Crystal record: Hf2ZrSi3N8 (P1)

This crystal was derived from Hf3Si3N8 (R3; itself made from Si3N4 by substitution) by replacing 33.3% of the Hf by Zr in an ordered pattern.

PBEsol: plane-wave DFT (our DFT code), gave the structure
HSE06@PBE: hybrid DFT (GPAW), at the PBEsol geometry
PET-OMat-S: machine-learned potential, relaxed for itself

Computing times, on virtual CPUs of a shared Intel Xeon (Granite Rapids) server
Method | k-points | One run
PBEsol (our DFT code) | 5×5×5 | 3.2 min on 1 CPU
r2SCAN (our DFT code) | 5×5×5 | 1.9 min on 1 CPU
HSE06@PBE (GPAW) | 3×3×3 | not given
PET-OMat-S | n/a | under 1 s on 1 CPU
One run is the wall time to compute the 14-atom cell from scratch, at fixed geometry with those k-points, plus any analysis of its bands, orbitals and charges, which differs between methods.

In PBEsol, the conduction edge lies off the points of symmetry and was only roughly located, which at times puts the electron mass 10% or more off.

The crystal is triclinic, P1 (No. 1), with a = 5.730 Å, b = 5.735 Å, c = 5.752 Å, α = 105.9°, β = 105.9°, γ = 105.9°. Its sites are N (0.942, 0.413, 0.544), (0.425, 0.425, 0.425), (0.565, 0.092, 0.014), (0.094, 0.013, 0.566), (0.412, 0.545, 0.941), (0.545, 0.941, 0.410), (0.013, 0.567, 0.094), (0.017, 0.016, 0.017); Si (0.334, 0.609, 0.230), (0.230, 0.334, 0.609), (0.609, 0.230, 0.334); Zr (0.816, 0.177, 0.820); Hf (0.821, 0.817, 0.178), (0.178, 0.821, 0.816).

Property | Method and value
Band gap (eV) | PBEsol gives 2.60, HSE06@PBE gives 4.00
Formation energy (eV/atom) | PBEsol gives −1.223, PET-OMat-S gives −1.193
Volume per atom (Å³) | PBEsol gives 11.56, PET-OMat-S gives 11.91
Mean static permittivity | PBEsol gives 20.1
Bulk modulus (GPa) | PBEsol gives 159, PET-OMat-S gives 157
Harmonic-mean electron mass (m_e) | PBEsol gives 1.022

In PBEsol the gap is direct; the valence edge is mainly N p; the conduction edge is mainly Hf d and Zr d.

At 0 K, PBEsol finds no imaginary vibration at the zone centre.